Relaxed structures: SiGe7

One point defect at a time was put into SiGe7: Ge vacancy (next to 4 Ge); Si vacancy; H interstitial. The perfect cell has 32 atoms. Its lattice was held, and the atoms relaxed.

A neutral Ge vacancy (next to 4 Ge) in SiGe7 (P-43m), 32-atom cell, spin-polarized, relaxed in PBEsol (GPAW):
{"group": "I-42m", "cell": {"a": 11.299, "c": 11.299}, "sites": [["Ge", "2a", 0, 0, 0], ["Ge", "4c", 0, 0.5, 0], ["Ge", "8i", 0.1105, 0.1105, 0.4069], ["Ge", "8i", 0.1261, 0.1261, 0.8717], ["Ge", "16j", 0.0034, 0.2431, 0.2602], ["Ge", "16j", 0.1261, 0.3696, 0.1264], ["Si", "8i", 0.2499, 0.2499, 0.4984]]}

A neutral Si vacancy in SiGe7 (P-43m), 32-atom cell, relaxed in PBEsol (GPAW):
{"group": "I-43m", "cell": {"a": 11.299}, "sites": [["Ge", "8c", 0.1025, 0.1025, 0.1025], ["Ge", "24g", 0.0038, 0.2445, 0.2445], ["Ge", "24g", 0.1252, 0.3748, 0.3748], ["Si", "6b", 0, 0, 0.5]]}

A neutral H interstitial in SiGe7 (P-43m), 32-atom cell, relaxed in PBEsol (GPAW):
{"group": "R3m", "cell": {"a": 15.979, "c": 9.785}, "sites": [["Ge", "3a", 0, 0, 0.9523], ["Ge", "9b", 0.0004, 0.5002, 0.0048], ["Ge", "9b", 0.085, 0.1701, 0.6632], ["Ge", "9b", 0.0865, 0.1729, 0.9123], ["Ge", "9b", 0.1678, 0.0839, 0.5877], ["Ge", "9b", 0.1693, 0.0847, 0.3388], ["Ge", "18c", 0.0006, 0.2506, 0.2516], ["Ge", "18c", 0.0842, 0.4147, 0.6672], ["H", "3a", 0, 0, 0.1282], ["Si", "3a", 0, 0, 0.2917], ["Si", "9b", 0.167, 0.334, 0.5829]]}
